Crystal record: Mg2Zn3SeTe4 (Imm2)

Mg2Zn3SeTe4 was modelled from Hg2Zn3SeTe4 (Imm2; itself made from ZnTe by substitution) by replacing Hg by Mg.

LDA: plane-wave DFT (VASP), gave the structure
PET-MAD-S 1.6: machine-learned potential, relaxed for itself

Computing times, on virtual CPUs of a shared server
Method | k-points | One run
LDA (VASP) | 5×5×5 | 4.1 min on 1 CPU
PET-MAD-S 1.6 | n/a | under 1 s on 1 CPU
One run is the wall time to compute the 10-atom cell from scratch, at fixed geometry with those k-points, plus any analysis of its bands, orbitals and charges, which differs between methods.

Spin-orbit coupling is left out of the properties listed below, though the crystal holds Te.

The crystal is orthorhombic (Imm2). Its primitive cell in fractional coordinates:
a, b, c = 4.272, 4.292, 15.488 Å; α, β, γ = 97.97°, 82.07°, 90°
Zn 0.9007 0.0993 0.1986
Zn 0.3033 0.6967 0.3934
Zn 0.7054 0.2946 0.5891
Se 0.4426 0.0574 0.1148
Te 0.8523 0.6477 0.2954
Te 0.2547 0.2453 0.4907
Te 0.6568 0.8432 0.6863
Te 0.0449 0.4551 0.9102
Mg 0.1004 0.8996 0.7993
Mg 0.4889 0.5111 0.0223

At 0 K, PET-MAD-S 1.6 finds no imaginary vibration in a supercell of 40 atoms.

Property | LDA | PET-MAD-S 1.6
Band gap (eV) | 1.35 | n/a
Formation energy (eV/atom) | −0.614 | −0.838
Volume per atom (Å³) | 27.86 | 29.12
Bulk modulus (GPa) | n/a | 44
Harmonic-mean electron mass (m_e) | 0.122 | n/a
Harmonic-mean hole mass (m_e) | 0.28 | n/a

In LDA the gap is direct; the valence edge is mainly Te p; the conduction edge is mainly Zn s and Te s. Local-orbital revPBE+D3 in the program SIESTA disagrees on the band gap, giving 1.78 eV.